Relaxed structures from a DFT study of interstitial Al in As2Se3 (P21/c)

They can include metastable forms and reference structures, such as a clean host or a free molecule. Learned potentials proposed many of the starting structures, and made any amorphous part.

A periodic cell (AlAs24Se36, charge +3), relaxed in r2SCAN+rVV10:
61
Lattice="0 9.9959 0 0.1042 0 12.0943 12.9675 0 0.0064" pbc="T T T"
Al 2.17 0.013 0.03
As 3.771 6.701 0.184
As 8.081 6.758 0.189
As 12.499 6.82 0.175
Se 4.373 8.835 1.111
Se 8.705 8.814 1.228
Se 0.269 8.862 1.358
Se 6.233 2.008 1.48
Se 10.581 2.003 1.503
Se 2.035 2.066 1.486
Se 6.433 5.975 1.846
Se 2.313 5.822 1.924
Se 11.016 6.017 1.908
As 5.98 8.065 2.921
As 10.268 8.093 2.915
As 1.867 7.913 3.031
As 4.851 3.039 3.23
As 9.22 3.059 3.211
As 0.3 3 3.321
Se 4.235 0.924 4.216
Se 8.633 0.961 4.231
Se 12.886 0.819 4.264
Se 4.608 7.032 4.622
Se 8.916 7.003 4.612
Se 0.345 7.035 4.671
Se 10.937 3.798 4.82
Se 1.956 3.813 4.872
Se 6.421 3.826 4.887
As 2.681 1.76 5.887
As 7.096 1.785 5.933
As 11.385 1.714 5.964
As 10.314 8.225 6.229
As 6.026 8.301 6.198
As 1.762 8.273 6.271
Se 2.485 6.216 7.282
Se 6.465 6.212 7.339
Se 10.995 6.187 7.276
Se 4.101 2.995 7.486
Se 8.497 3.006 7.548
Se 12.8 2.989 7.539
Se 8.775 9.043 7.932
Se 0.205 9.093 7.946
Se 4.532 9.2 7.902
As 4.144 7.018 8.836
As 8.187 6.944 8.948
As 12.56 6.976 8.937
As 2.577 2.117 9.127
As 7.148 1.918 9.249
As 11.432 1.949 9.238
Se 2.125 4.204 10.238
Se 6.406 3.992 10.262
Se 10.969 4.033 10.321
Se 2.408 7.957 10.669
Se 6.835 7.995 10.665
Se 11.173 8.002 10.686
Se 4.174 1.159 10.795
Se 8.711 1.188 10.934
Se 13.043 1.186 11.05
As 4.914 3.198 11.991
As 9.329 3.24 11.983
As 0.668 3.321 11.976

A periodic cell (AlAs24Se36, charge +1), relaxed in r2SCAN+rVV10:
61
Lattice="0 9.9959 0 0.1042 0 12.0943 12.9675 0 0.0064" pbc="T T T"
As 8.352 6.658 0.054
As 12.635 6.692 0.185
Se 0.228 8.872 1.031
Se 4.688 8.625 1.117
Se 8.83 8.767 1.106
Se 6.187 1.88 1.512
Se 1.746 2 1.546
Se 10.502 2.002 1.543
Se 2.571 5.618 1.626
Se 6.872 5.752 1.794
Se 11.084 5.969 1.91
Al 3.237 7.561 2.767
As 6.46 7.887 2.768
As 10.485 8.139 2.789
As 1.364 8.996 3.132
As 4.753 2.905 3.199
As 9.027 3.011 3.216
As 0.377 3.069 3.263
Se 4.218 0.851 4.325
Se 8.534 0.908 4.288
Se 12.632 1.068 4.431
Se 4.858 6.914 4.47
Se 9.071 7.152 4.526
Se 0.353 7.268 4.548
Se 2.039 3.858 4.84
Se 6.294 3.782 4.856
Se 10.478 4.01 4.875
As 2.643 1.829 5.956
As 6.973 1.78 5.959
As 11.152 2.037 6.052
As 1.74 8.366 6.24
As 10.446 8.351 6.182
As 6.239 8.356 6.264
Se 2.448 6.247 7.1
Se 6.783 6.168 7.115
Se 11.082 6.257 7.176
Se 4.063 3.001 7.571
Se 8.315 3.039 7.577
Se 12.682 3.155 7.599
Se 8.766 9.071 7.839
Se 4.654 9.088 7.907
Se 0.263 9.119 8.006
As 4.048 6.91 8.777
As 8.359 6.883 8.811
As 12.662 6.943 8.887
As 6.986 1.917 9.281
As 2.635 1.955 9.267
As 11.298 2.066 9.275
Se 6.378 3.993 10.31
Se 2.136 4.072 10.306
Se 10.678 4.132 10.337
Se 2.662 7.849 10.556
Se 6.975 7.834 10.574
Se 11.294 7.894 10.648
Se 4.18 1.099 10.931
Se 8.591 1.142 10.92
Se 12.849 1.228 10.919
As 4.874 3.109 12.013
As 9.191 3.183 12.014
As 0.544 3.255 11.982
As 4.113 6.531 12.018

A periodic cell (AlAs24Se36, charge +2, atomic moments summing to 0.5 μB), relaxed in r2SCAN+rVV10:
61
Lattice="0 9.9959 0 0.1042 0 12.0943 12.9675 0 0.0064" pbc="T T T"
Al 2.169 0.014 0.031
As 3.746 6.636 0.161
As 8.055 6.76 0.18
As 12.525 6.786 0.168
Se 4.346 8.806 1.106
Se 8.712 8.807 1.22
Se 0.324 8.887 1.4
Se 6.225 2.05 1.484
Se 10.593 1.984 1.503
Se 2.088 2.09 1.477
Se 2.313 5.827 1.913
Se 6.422 5.99 1.85
Se 11.02 5.987 1.89
As 5.95 8.085 2.919
As 10.284 8.078 2.894
As 1.903 7.977 3.041
As 4.851 3.046 3.243
As 9.242 3.042 3.218
As 0.327 2.962 3.285
Se 4.24 0.919 4.225
Se 12.904 0.789 4.253
Se 8.661 0.95 4.266
Se 4.582 7.031 4.614
Se 8.918 7.017 4.592
Se 0.365 7.059 4.666
Se 10.96 3.779 4.819
Se 1.944 3.798 4.871
Se 6.433 3.823 4.904
As 2.672 1.744 5.89
As 7.098 1.782 5.947
As 11.419 1.706 5.975
As 10.31 8.228 6.219
As 5.994 8.308 6.189
As 1.769 8.282 6.27
Se 2.496 6.224 7.283
Se 6.443 6.234 7.346
Se 10.984 6.189 7.258
Se 4.078 2.967 7.492
Se 8.499 2.99 7.569
Se 12.826 2.987 7.55
Se 0.197 9.099 7.935
Se 8.748 9.057 7.902
Se 4.513 9.231 7.91
As 8.168 6.961 8.943
As 12.562 6.968 8.922
As 4.112 7.059 8.87
As 2.541 2.05 9.119
As 11.46 1.928 9.245
As 7.132 1.933 9.269
Se 2.127 4.202 10.244
Se 6.4 4.024 10.278
Se 10.986 4.024 10.312
Se 2.354 7.933 10.679
Se 6.82 8.018 10.661
Se 11.183 7.959 10.679
Se 4.121 1.133 10.757
Se 8.7 1.195 10.943
Se 0.099 1.212 11.051
As 4.889 3.23 11.996
As 9.358 3.241 11.982
As 0.696 3.386 11.993

A periodic cell (AlAs24Se36, charge +2, atomic moments summing to 0.5 μB), relaxed in r2SCAN+rVV10:
61
Lattice="0 9.9959 0 0.1042 0 12.0943 12.9675 0 0.0064" pbc="T T T"
As 3.785 6.662 0.093
As 8.027 6.778 0.133
As 12.599 6.689 0.169
Se 0.258 8.812 1.078
Se 8.688 8.889 1.084
Se 4.238 8.779 1.191
Se 6.272 2.003 1.447
Se 10.551 2.061 1.432
Se 1.93 2.006 1.466
Se 2.297 5.859 1.86
Se 6.537 5.953 1.868
Se 10.881 6.067 1.958
As 1.912 8.096 2.684
As 10.387 8.361 2.659
As 5.916 8.067 2.845
As 9.058 3.043 3.078
As 0.513 2.967 3.195
As 4.856 3.021 3.161
Se 12.969 0.804 4.203
Se 4.28 0.91 4.186
Se 8.579 0.945 4.183
Se 0.298 7.128 4.517
Al 11.195 5.893 4.634
Se 4.572 7.028 4.579
Se 9.172 7.299 4.591
Se 2.078 3.784 4.837
Se 6.407 3.821 4.838
Se 10.566 3.666 4.883
As 2.749 1.751 5.902
As 7.066 1.788 5.91
As 11.592 1.432 6.044
As 5.944 8.287 6.18
As 1.707 8.25 6.286
As 10.527 8.514 6.447
Se 2.301 6.116 7.189
Se 6.703 6.238 7.163
Se 10.914 6.166 7.233
Se 12.862 2.913 7.511
Se 4.143 2.976 7.504
Se 8.477 2.996 7.502
Se 4.369 9.022 7.893
Se 0.13 8.99 7.974
Se 8.852 9.166 8.017
As 3.894 6.847 8.862
As 12.662 6.764 8.922
As 8.183 6.994 8.903
As 2.755 1.94 9.231
As 7.06 2.002 9.214
As 11.388 1.982 9.232
Se 2.163 4.05 10.242
Se 6.471 4.113 10.216
Se 10.848 4.117 10.206
Se 11.245 7.785 10.637
Se 2.461 7.866 10.576
Se 6.743 7.99 10.601
Se 4.334 1.181 10.9
Se 8.643 1.226 10.871
Se 12.925 1.163 10.908
As 0.625 3.205 11.941
As 4.978 3.234 11.937
As 9.285 3.279 11.886

A periodic cell (AlAs24Se36, charge +1), relaxed in r2SCAN+rVV10:
61
Lattice="0 9.9959 0 0.1042 0 12.0943 12.9675 0 0.0064" pbc="T T T"
As 8.075 6.678 0.159
As 12.435 6.681 0.161
As 3.783 6.782 0.151
Se 8.852 8.703 1.203
Se 4.395 8.835 1.194
Se 12.912 8.748 1.281
Se 2.016 1.977 1.532
Se 6.351 2.039 1.485
Se 10.49 1.961 1.524
Se 10.907 5.735 1.838
Se 2.241 5.923 1.849
Se 6.54 5.896 1.867
As 10.411 7.864 2.82
As 1.65 8.013 2.88
As 5.963 8.034 2.868
As 8.896 2.841 3.146
As 0.649 3.039 3.23
As 5.029 3.2 3.164
Se 8.373 0.684 4.164
Se 12.858 0.973 4.244
Se 4.644 0.957 4.349
Se 8.763 6.934 4.639
Se 0.306 6.957 4.612
Se 4.588 7.187 4.639
Se 10.55 3.754 4.793
Se 2.244 3.769 4.889
Se 6.473 3.933 4.924
As 6.708 1.305 5.808
As 2.9 1.749 5.975
As 11.345 1.726 5.978
Al 8.607 4.771 6.178
As 1.66 8.232 6.202
As 10.207 8.261 6.188
As 6.108 8.474 6.193
Se 2.36 6.205 7.246
Se 10.879 6.156 7.157
Se 8.684 2.683 7.5
Se 12.785 2.948 7.519
Se 6.852 5.917 7.481
Se 4.21 3.017 7.573
Se 12.997 8.997 7.886
Se 4.574 9.13 7.928
Se 8.71 9.101 7.88
As 12.495 6.901 8.933
As 3.935 6.976 8.9
As 8.35 6.943 9.033
As 7.055 2.055 9.239
As 11.43 1.934 9.314
As 2.825 1.956 9.298
Se 10.903 4.046 10.346
Se 2.201 4.065 10.29
Se 6.531 4.189 10.251
Se 6.831 7.934 10.648
Se 2.497 7.974 10.599
Se 11.149 7.934 10.654
Se 13.04 1.127 10.945
Se 4.43 1.214 10.939
Se 8.591 1.175 10.899
As 0.703 3.171 11.995
As 9.267 3.209 11.962
As 5.075 3.285 11.985

A periodic cell (AlAs24Se36, charge +1), relaxed in r2SCAN+rVV10:
61
Lattice="0 9.9959 0 0.1042 0 12.0943 12.9675 0 0.0064" pbc="T T T"
As 12.742 6.673 0.192
As 8.292 6.8 0.2
As 4.474 6.177 0.426
Se 0.703 8.81 1.144
Se 8.966 8.899 1.133
Se 4.789 9.251 1.173
Se 5.974 2.57 1.44
Se 10.339 2.142 1.51
Se 1.78 2.184 1.46
Se 6.757 6.04 1.989
Se 11.245 6.094 1.973
Se 2.748 5.764 2.085
As 6.176 8.238 2.866
As 10.522 8.237 2.855
As 2.31 7.993 2.974
As 0.292 3.113 3.179
As 8.908 3.149 3.21
As 4.539 3.167 3.282
Se 4.06 0.956 4.149
Se 8.308 1.01 4.149
Se 12.66 0.96 4.098
Se 9.13 7.195 4.547
Se 0.669 7.168 4.562
Se 4.826 7.159 4.602
Se 1.788 3.804 4.94
Se 10.496 3.844 4.902
Se 6.12 3.883 4.993
As 2.459 1.668 5.824
As 11.145 1.739 5.841
As 6.814 1.792 5.907
As 6.226 8.365 6.25
As 2.054 8.22 6.314
As 10.559 8.278 6.25
Se 2.757 6.075 7.162
Se 6.941 6.237 7.166
Se 11.159 6.154 7.181
Se 12.534 2.873 7.529
Se 3.784 2.695 7.592
Se 8.246 2.928 7.565
Se 0.448 8.926 7.996
Se 4.736 9.055 8.034
Se 9.043 9.092 7.98
As 4.436 6.766 8.772
As 12.781 6.772 8.867
As 8.457 6.952 8.928
As 2.181 1.659 9.139
As 11.099 1.887 9.248
As 6.803 2.018 9.309
Se 1.791 3.851 10.072
Se 10.619 4.045 10.208
Se 6.31 4.232 10.193
Se 6.994 7.939 10.639
Se 2.786 6.999 10.664
Se 11.425 7.785 10.652
Se 3.78 0.853 10.756
Se 12.612 1.085 11.004
Se 8.344 1.25 11.002
As 0.364 3.205 11.898
As 4.628 3.678 11.87
Al 2.904 9.018 11.904
As 9.074 3.329 11.952

A periodic cell (AlAs48Se72, charge +2, atomic moments summing to 0.6 μB), relaxed in r2SCAN+rVV10:
121
Lattice="0.1042 9.9959 12.0943 -0.1042 9.9959 -12.0943 -12.9675 9.9959 -0.0064" pbc="T T T"
Se -2.506 12.017 -10.634
Se -6.442 15.895 -10.249
As -11.377 17.997 -9.27
As -3.92 13.017 -8.911
Se -4.509 10.897 -7.915
Se -0.164 10.886 -7.94
Se -12.767 17.007 -7.516
Se -8.446 17.032 -7.55
Se -2.336 13.789 -7.252
Se -6.643 13.8 -7.239
As -10.306 21.744 -6.254
As -1.687 11.718 -6.231
As -5.996 11.751 -6.179
As -11.34 18.238 -5.958
As -7.042 18.28 -5.987
As -2.749 8.247 -5.921
Se -2.103 6.198 -4.861
Se -10.631 16.191 -4.899
Se -6.534 16.226 -4.828
Se -2.13 16.175 -4.85
Se -8.946 12.986 -4.591
Se -4.587 12.995 -4.602
Se -0.311 12.998 -4.63
Se -8.546 19.164 -4.262
Se -4.236 9.101 -4.186
Se -12.84 19.073 -4.224
Se -4.272 19.082 -4.205
As -9.005 16.997 -3.328
As -4.826 6.982 -3.19
As -0.495 6.965 -3.228
As -4.873 16.98 -3.193
As -0.552 16.952 -3.178
As -10.437 22.097 -3.023
As -5.998 12.001 -2.866
As -1.702 11.987 -2.949
As -5.977 21.952 -2.866
As -10.337 11.995 -2.838
Se -2.303 4.102 -1.851
Se -10.942 14.119 -1.861
Se -6.562 14.122 -1.861
Se -10.967 24.147 -1.88
Se -2.153 14.046 -1.822
Se -6.239 7.981 -1.467
Se -1.849 8.002 -1.466
Se -10.65 17.925 -1.487
Se -6.249 18.02 -1.466
Se -1.957 17.946 -1.448
Se -8.852 21.174 -1.353
Se -0.117 1.209 -1.16
Se -8.728 11.228 -1.196
Se -4.407 11.199 -1.219
Se -12.887 21.072 -1.21
Se -4.433 21.202 -1.175
As -12.442 23.198 -0.173
As -3.795 3.267 -0.118
As -3.763 13.229 -0.141
As -12.434 13.262 -0.13
As -8.096 13.277 -0.146
As -8.187 23.205 -0.124
Al -10.805 19.994 -0.007
As -4.846 6.733 0.112
As -0.455 6.787 0.119
As -0.547 16.715 0.138
As -4.879 16.766 0.134
As -9.175 26.727 0.117
As -9.167 16.785 0.159
Se -8.525 8.792 1.154
Se -4.209 8.79 1.169
Se -4.235 18.795 1.213
Se -8.719 18.912 1.195
Se -12.882 28.76 1.182
Se -12.758 18.813 1.341
Se -11.027 12.027 1.447
Se -6.686 12.048 1.44
Se -2.393 11.974 1.458
Se -6.792 21.99 1.461
Se -10.958 22.063 1.475
Se -6.49 15.948 1.815
Se -10.668 25.87 1.848
Se -1.934 5.96 1.862
Se -10.641 15.839 1.867
Se -2.081 15.871 1.853
As -6.935 8.03 2.805
As -2.665 8.041 2.86
As -6.942 18.008 2.941
As -2.643 17.991 2.86
As -11.172 17.89 3.01
As -12.458 13.012 3.163
As -8.091 13.042 3.171
As -3.769 13.012 3.186
As -8.147 23.03 3.222
As -12.603 22.992 3.315
Se -8.676 10.913 4.143
Se -4.371 10.912 4.199
Se -8.769 20.917 4.212
Se -0.095 10.83 4.254
Se -4.037 6.992 4.577
Se -12.687 16.963 4.65
Se -8.33 16.996 4.624
Se -4.055 16.999 4.596
Se -10.882 13.8 4.827
Se -6.512 13.818 4.842
Se -2.107 13.767 4.82
Se -10.978 23.799 4.886
As -5.895 11.769 5.905
As -10.271 21.751 5.945
As -1.599 11.714 5.98
As -2.644 8.229 6.183
As -11.304 18.245 6.24
As -6.954 18.276 6.224
Se -6.305 16.205 7.244
Se -10.623 16.193 7.254
Se -8.82 13.032 7.431
Se -4.502 13.004 7.511
Se -0.196 12.961 7.543
Se -12.83 19.081 7.938
Se -8.476 19.107 7.934
As -9.046 16.981 8.918
As -1.602 11.967 9.282
Se -6.605 14.037 10.226
Se -10.478 17.967 10.634

A periodic cell (AlAs48Se72, charge +3), relaxed in r2SCAN+rVV10:
121
Lattice="0.1042 9.9959 12.0943 -0.1042 9.9959 -12.0943 -12.9675 9.9959 -0.0064" pbc="T T T"
Se -2.516 12.012 -10.636
Se -6.451 15.899 -10.248
As -11.37 18.004 -9.262
As -3.921 13.02 -8.916
Se -4.506 10.904 -7.914
Se -0.181 10.884 -7.949
Se -8.463 17.033 -7.559
Se -12.755 17.01 -7.506
Se -6.659 13.796 -7.237
Se -2.349 13.787 -7.238
As -10.352 21.731 -6.269
As -5.995 11.748 -6.179
As -1.703 11.703 -6.245
As -7.058 18.279 -6.003
As -2.757 8.243 -5.922
As -11.326 18.243 -5.949
Se -2.093 6.195 -4.864
Se -10.602 16.202 -4.884
Se -2.089 16.163 -4.865
Se -6.624 16.222 -4.801
Se -8.966 12.976 -4.603
Se -4.576 12.979 -4.593
Se -0.309 12.97 -4.628
Se -8.976 22.993 -4.644
Se -8.549 19.191 -4.278
Se -4.247 9.087 -4.187
Se -4.293 19.049 -4.213
Se -12.858 19.073 -4.237
As -8.94 17.014 -3.347
As -4.832 6.971 -3.186
As -0.503 6.97 -3.224
As -0.531 16.946 -3.178
As -4.893 16.955 -3.196
As -10.502 22.079 -3.027
As -1.668 11.926 -2.931
As -6.004 11.982 -2.872
As -5.978 21.924 -2.873
As -10.352 11.983 -2.847
Se -2.302 4.091 -1.854
Se -10.958 14.105 -1.869
Se -6.571 14.104 -1.872
Se -10.967 24.147 -1.889
Se -2.128 13.998 -1.83
Se -6.237 7.978 -1.466
Se -1.849 8.026 -1.461
Se -1.956 17.928 -1.455
Se -10.673 17.961 -1.464
Se -6.241 18.007 -1.472
Se -8.919 21.13 -1.347
Se -0.135 1.19 -1.157
Se -8.754 11.211 -1.199
Se -4.43 11.181 -1.206
Se -4.444 21.186 -1.176
Se -0.04 11.165 -1.108
As -3.765 13.217 -0.157
As -8.11 13.258 -0.16
As -3.803 3.255 -0.129
As -12.453 13.246 -0.14
As -8.206 23.173 -0.124
As -12.419 23.283 -0.138
Al -10.808 19.992 -0.008
As -4.845 6.739 0.122
As -0.443 6.816 0.117
As -9.197 16.701 0.125
As -4.884 16.768 0.15
As -9.163 26.736 0.127
As -0.541 16.728 0.151
Se -8.514 8.805 1.149
Se -8.608 18.824 1.1
Se -4.205 8.8 1.168
Se -4.219 18.805 1.199
Se -12.865 28.771 1.184
Se -12.697 18.854 1.333
Se -11.043 12.022 1.447
Se -6.695 12.059 1.447
Se -2.408 11.979 1.465
Se -10.944 22.022 1.451
Se -6.8 21.962 1.453
Se -6.521 15.989 1.823
Se -1.909 5.993 1.858
Se -10.649 15.838 1.876
Se -2.078 15.881 1.864
Se -10.659 25.878 1.854
As -6.938 8.038 2.807
As -2.67 8.063 2.866
As -2.645 18.003 2.865
As -6.981 18.062 2.923
As -11.113 17.907 3.014
As -12.48 13.013 3.152
As -8.117 13.043 3.171
As -3.757 13.031 3.188
As -8.146 23.018 3.217
As -12.677 22.97 3.333
Se -8.7 10.914 4.143
Se -4.357 10.937 4.206
Se -8.759 20.912 4.222
Se -0.101 10.797 4.27
Se -4.028 6.992 4.573
Se -12.64 16.993 4.63
Se -8.34 17.018 4.621
Se -4.073 17.007 4.587
Se -10.924 13.799 4.836
Se -2.027 13.765 4.794
Se -6.558 13.825 4.857
Se -11.016 23.783 4.87
As -5.907 11.778 5.896
As -10.291 21.741 5.935
As -1.592 11.707 5.996
As -2.639 8.214 6.19
As -6.945 18.284 6.237
As -11.265 18.255 6.256
Se -10.589 16.19 7.243
Se -6.299 16.201 7.231
Se -4.516 12.999 7.513
Se -0.187 12.954 7.551
Se -12.813 19.075 7.937
Se -8.467 19.103 7.942
As -9.032 16.974 8.929
As -1.607 11.952 9.28
Se -6.635 13.998 10.229
Se -10.468 17.965 10.634

A periodic cell (AlAs48Se72, charge +1), relaxed in r2SCAN+rVV10:
121
Lattice="0.1042 9.9959 12.0943 -0.1042 9.9959 -12.0943 -12.9675 9.9959 -0.0064" pbc="T T T"
Se -2.542 12.014 -10.618
Se -6.364 15.897 -10.259
As -11.292 18.04 -9.285
As -3.938 13.024 -8.895
Se -4.511 10.908 -7.887
Se -0.195 10.904 -7.885
Se -8.362 17.027 -7.567
Se -12.725 17.061 -7.555
Se -6.699 13.813 -7.232
Se -2.361 13.822 -7.24
As -6.037 11.772 -6.179
As -1.697 11.786 -6.175
As -10.372 21.779 -6.17
As -11.313 18.281 -5.956
As -6.946 18.261 -5.989
As -2.677 8.317 -5.911
Se -10.634 16.213 -4.958
Se -6.278 16.199 -4.959
Se -2.029 6.247 -4.892
Se -1.965 16.227 -4.928
Se -8.966 12.974 -4.582
Se -4.626 12.988 -4.587
Se -0.303 13.025 -4.584
Se -8.983 22.997 -4.554
Se -8.452 19.104 -4.262
Se -4.284 9.102 -4.239
Se -12.806 19.1 -4.205
Se -4.144 19.114 -4.248
As -9.014 16.96 -3.335
As -4.688 16.964 -3.311
As -4.778 6.957 -3.228
As -0.401 6.965 -3.238
As -0.442 16.978 -3.207
As -6.002 11.94 -2.865
As -10.381 11.96 -2.868
As -1.722 12.006 -2.874
As -10.408 21.983 -2.831
As -6.099 21.974 -2.823
Se -6.631 14.03 -1.862
Se -2.331 14.112 -1.865
Se -2.338 4.156 -1.761
Se -10.914 14.072 -1.84
Se -10.956 24.103 -1.821
Se -6.176 7.944 -1.492
Se -1.757 7.925 -1.458
Se -10.385 17.889 -1.533
Se -6.079 17.936 -1.548
Se -1.855 17.992 -1.485
Se -0.184 1.215 -1.199
Se -8.812 11.111 -1.229
Se -4.428 11.176 -1.19
Se -0.179 11.234 -1.182
Se -4.495 21.207 -1.176
Se -8.862 21.174 -1.143
As -8.137 13.136 -0.156
As -3.862 3.256 -0.091
As -12.436 13.217 -0.127
As -3.814 13.23 -0.131
As -8.892 16.58 -0.123
As -8.185 23.22 -0.098
As -12.528 23.286 -0.13
As -4.622 16.716 0.002
As -4.752 6.729 0.11
As -0.454 16.758 0.112
As -9.096 26.705 0.123
As -0.346 6.69 0.156
Se -8.432 8.782 1.128
Se -4.097 8.798 1.118
Se -8.239 18.652 1.124
Se -4.167 18.791 1.142
Se -12.772 18.853 1.06
Se -12.747 28.815 1.121
Se -11.081 11.924 1.461
Se -6.744 11.917 1.459
Se -2.429 12.041 1.509
Se -6.759 21.986 1.477
Se -11.195 22.071 1.53
Se -10.296 15.597 1.573
Se -6.076 15.763 1.752
Se -1.967 15.939 1.845
Se -10.633 25.899 1.837
Se -1.893 5.934 1.869
Al -9.713 17.541 2.744
As -6.849 8.03 2.801
As -2.511 8.078 2.797
As -6.474 17.886 2.758
As -2.519 18.073 2.813
As -11.6 18.956 3.132
As -8.185 12.922 3.165
As -12.466 12.993 3.165
As -3.928 13.03 3.191
As -8.159 23.002 3.198
As -12.575 23.102 3.271
Se -8.758 10.846 4.24
Se -4.401 10.914 4.246
Se -8.714 20.897 4.233
Se -0.323 11.079 4.394
Se -3.901 7.07 4.536
Se -8.109 16.864 4.468
Se -3.947 17.086 4.539
Se -12.578 17.214 4.539
Se -10.89 13.82 4.814
Se -6.635 13.765 4.836
Se -2.489 14.006 4.877
Se -10.905 23.825 4.868
As -5.957 11.751 5.932
As -10.279 21.775 5.913
As -1.81 12.018 6.032
As -2.501 8.302 6.131
As -11.213 18.308 6.239
As -6.838 18.332 6.239
Se -10.559 16.2 7.165
Se -6.228 16.193 7.155
Se -4.645 13.055 7.55
Se -0.278 13.133 7.576
Se -8.384 19.067 7.913
Se -12.715 19.127 7.959
As -8.985 16.915 8.87
As -1.662 12.071 9.274
Se -6.582 14.085 10.277
Se -10.381 17.927 10.593

A periodic cell (AlAs24Se36, charge +1), relaxed in r2SCAN+rVV10:
61
Lattice="0 9.9959 0 0.1042 0 12.0943 12.9675 0 0.0064" pbc="T T T"
As 8.1 6.778 0.218
Al 0.816 7.111 0.213
As 4.103 6.888 0.25
Se 8.75 8.847 1.224
Se 4.511 8.976 1.283
Se 10.63 2.021 1.442
Se 2.005 2.239 1.433
Se 6.288 2.167 1.446
Se 0.269 9.05 1.378
Se 2.305 6.049 1.855
Se 6.496 6.019 1.919
Se 10.868 5.955 2.045
As 10.35 8.162 2.905
As 1.782 8.222 3.03
As 6.063 8.154 2.987
As 9.205 3.07 3.14
As 0.535 3.136 3.155
As 4.888 3.148 3.191
Se 8.575 0.946 4.124
Se 4.289 1.011 4.141
Se 12.953 0.979 4.111
Se 0.326 7.11 4.638
Se 4.624 7.08 4.641
Se 8.922 7.071 4.592
Se 10.752 3.802 4.856
Se 2.084 3.877 4.862
Se 6.471 3.863 4.874
As 11.404 1.71 5.825
As 2.74 1.799 5.855
As 7.094 1.78 5.87
As 10.294 8.237 6.24
As 1.74 8.219 6.286
As 6.01 8.262 6.291
Se 10.939 6.156 7.24
Se 2.342 6.128 7.294
Se 6.561 6.169 7.329
Se 12.809 2.807 7.483
Se 8.536 2.923 7.493
Se 4.163 2.964 7.486
Se 8.738 9.048 7.933
Se 0.17 9.045 7.951
Se 4.466 9.039 8.018
As 3.959 6.835 8.903
As 12.479 6.941 8.911
As 8.202 6.933 8.965
As 11.466 1.587 9.139
As 2.772 1.96 9.214
As 7.096 1.954 9.205
Se 10.866 3.744 9.988
Se 2.075 4.067 10.158
Se 6.557 4.102 10.181
Se 11.066 7.966 10.639
Se 2.585 8.027 10.738
Se 6.809 7.987 10.689
Se 13.037 1.025 10.9
Se 8.594 1.142 10.92
Se 4.344 1.264 10.922
As 9.389 3.195 11.843
As 0.581 3.164 11.867
As 5.004 3.34 11.9
As 11.794 5.956 11.87

A periodic cell (AlAs24Se36, charge +1), relaxed in r2SCAN+rVV10:
61
Lattice="0 9.9959 0 0.1042 0 12.0943 12.9675 0 0.0064" pbc="T T T"
As 3.629 6.646 0.105
As 8.015 6.701 0.177
Se 0.321 9.011 1.072
Se 8.787 8.745 1.184
Se 1.861 2.02 1.345
Se 4.086 8.747 1.325
Se 6.29 1.92 1.441
Se 10.598 2.034 1.449
Se 2.216 5.487 1.64
Se 6.463 5.894 1.874
Se 11.325 6.05 1.964
As 2.093 9.051 2.723
Al 0.744 6.956 2.768
As 5.906 7.971 2.927
As 10.329 8.147 2.907
As 4.876 2.914 3.166
As 0.543 2.974 3.15
As 9.163 3.037 3.151
Se 8.588 0.923 4.169
Se 12.835 0.898 4.185
Se 4.428 0.823 4.285
Se 8.909 7.05 4.534
Se 4.564 6.966 4.634
Se 2.165 3.708 4.8
Se 6.402 3.793 4.838
Se 10.69 3.874 4.825
Se 12.981 6.725 4.973
As 2.78 1.684 5.9
As 7.087 1.761 5.905
As 11.359 1.835 5.887
As 1.594 8.135 6.142
As 5.992 8.212 6.227
As 10.254 8.212 6.255
Se 2.36 6.131 7.224
Se 6.641 6.151 7.268
Se 10.656 6.155 7.407
Se 4.162 2.906 7.495
Se 8.466 2.996 7.508
Se 12.797 3.033 7.46
Se 0.119 8.991 7.883
Se 4.457 9.048 7.909
Se 8.69 9.105 7.926
As 3.914 6.904 8.886
As 12.428 6.904 8.891
As 8.166 6.984 8.962
As 2.75 1.902 9.223
As 7.092 1.932 9.225
As 11.37 2.043 9.173
Se 6.482 4.029 10.245
Se 2.235 4.058 10.164
Se 10.747 4.138 10.217
Se 2.431 7.916 10.571
Se 6.728 7.974 10.738
Se 11.139 7.993 10.666
Se 12.915 1.263 10.839
Se 4.323 1.114 10.891
Se 8.685 1.169 10.889
As 4.971 3.155 11.95
As 9.28 3.225 11.939
As 0.636 3.324 11.854
As 12.701 6.836 12.08

A periodic cell (AlAs24Se36, charge +3), relaxed in HSE06:
61
Lattice="0 9.9959 0 0.1042 0 12.0943 12.9675 0 0.0064" pbc="T T T"
Al 2.169 0.012 0.031
As 3.755 6.734 0.174
As 8.061 6.776 0.205
As 12.525 6.852 0.178
Se 4.358 8.839 1.115
Se 8.694 8.82 1.231
Se 0.289 8.867 1.366
Se 2.032 2.047 1.48
Se 6.198 2.025 1.488
Se 10.57 2.025 1.503
Se 6.408 6.032 1.843
Se 2.321 5.864 1.914
Se 11.03 6.065 1.895
As 5.952 8.104 2.917
As 10.26 8.114 2.903
As 1.86 7.933 3.023
As 4.851 3.052 3.236
As 9.252 3.07 3.23
As 0.324 2.964 3.313
Se 4.233 0.956 4.223
Se 12.896 0.812 4.268
Se 8.659 0.993 4.252
Se 4.608 7.072 4.622
Se 8.924 7.055 4.605
Se 0.369 7.046 4.676
Se 10.975 3.773 4.818
Se 1.943 3.79 4.872
Se 6.424 3.821 4.885
As 2.677 1.756 5.887
As 7.099 1.79 5.925
As 11.403 1.705 5.955
As 10.313 8.224 6.238
As 6.01 8.309 6.207
As 1.766 8.269 6.271
Se 2.5 6.234 7.283
Se 6.429 6.239 7.344
Se 10.992 6.194 7.277
Se 12.8 2.947 7.54
Se 4.075 2.978 7.48
Se 8.489 2.955 7.559
Se 8.752 9.012 7.913
Se 0.206 9.062 7.934
Se 4.52 9.205 7.895
As 4.12 7.055 8.844
As 8.157 6.934 8.931
As 12.561 6.965 8.928
As 2.584 2.092 9.133
As 11.458 1.911 9.244
As 7.153 1.896 9.261
Se 2.122 4.157 10.247
Se 6.388 3.944 10.273
Se 10.996 3.978 10.324
Se 2.41 7.972 10.678
Se 6.843 7.979 10.661
Se 11.21 7.986 10.677
Se 4.153 1.155 10.79
Se 8.72 1.186 10.93
Se 13.057 1.181 11.045
As 4.888 3.167 11.989
As 9.348 3.229 11.963
As 0.686 3.286 11.986
